Relaxed structures: UPdGa

The amount of Zn in UPdGa was varied, by putting it in place of one Pd atom (next to 6 Ga and 3 U) in cells of 27 and 18 atoms. In each cell the atoms and the lattice relaxed.

Zn substituting for Pd (next to 6 Ga and 3 U) in UPdGa (P-62m), 11.1% Zn, spin-polarized, relaxed in PBEsol:
{"group": "R3m", "cell": {"a": 11.778, "c": 12.496}, "sites": [["Ga", "9b", 0.1577, 0.0789, 0.6668], ["Ga", "9b", 0.1589, 0.0795, 0.9993], ["Ga", "9b", 0.159, 0.0795, 0.3338], ["Pd", "3a", 0, 0, 0.4992], ["Pd", "3a", 0, 0, 0.834], ["Pd", "18c", 0.0005, 0.3344, 0.3334], ["U", "9b", 0.0439, 0.522, 0.8338], ["U", "9b", 0.0469, 0.5235, 0.1658], ["U", "9b", 0.0473, 0.5236, 0.5005], ["Zn", "3a", 0, 0, 0.1665]]}

Zn substituting for Pd (next to 6 Ga and 3 U) in UPdGa (P-62m), 11.1% Zn, spin-polarized, relaxed in r2SCAN:
{"group": "R3m", "cell": {"a": 12.203, "c": 12.461}, "sites": [["Ga", "9b", 0.1561, 0.078, 0.6667], ["Ga", "9b", 0.1572, 0.0786, 0.9985], ["Ga", "9b", 0.1573, 0.0787, 0.3347], ["Pd", "3a", 0, 0, 0.4997], ["Pd", "3a", 0, 0, 0.8335], ["Pd", "18c", 0.0003, 0.3329, 0.6667], ["U", "9b", 0.0444, 0.5222, 0.8337], ["U", "9b", 0.0459, 0.5229, 0.1661], ["U", "9b", 0.046, 0.523, 0.5002], ["Zn", "3a", 0, 0, 0.1665]]}

Zn substituting for Pd (next to 6 Ga and 3 U) in UPdGa (P-62m), 16.7% Zn, spin-polarized, relaxed in PBEsol:
{"group": "P-62m", "cell": {"a": 6.808, "c": 8.33}, "sites": [["Ga", "6i", 0, 0.2382, 0.2521], ["Pd", "1b", 0, 0, 0.5], ["Pd", "4h", "1/3", "2/3", 0.2509], ["U", "3f", 0, 0.5651, 0], ["U", "3g", 0, 0.5718, 0.5], ["Zn", "1a", 0, 0, 0]]}

Zn substituting for Pd (next to 6 Ga and 3 U) in UPdGa (P-62m), 16.7% Zn, spin-polarized, relaxed in r2SCAN:
{"group": "P-62m", "cell": {"a": 7.055, "c": 8.309}, "sites": [["Ga", "6i", 0, 0.2356, 0.2528], ["Pd", "1b", 0, 0, 0.5], ["Pd", "4h", "1/3", "2/3", 0.2517], ["U", "3f", 0, 0.563, 0], ["U", "3g", 0, 0.5714, 0.5], ["Zn", "1a", 0, 0, 0]]}
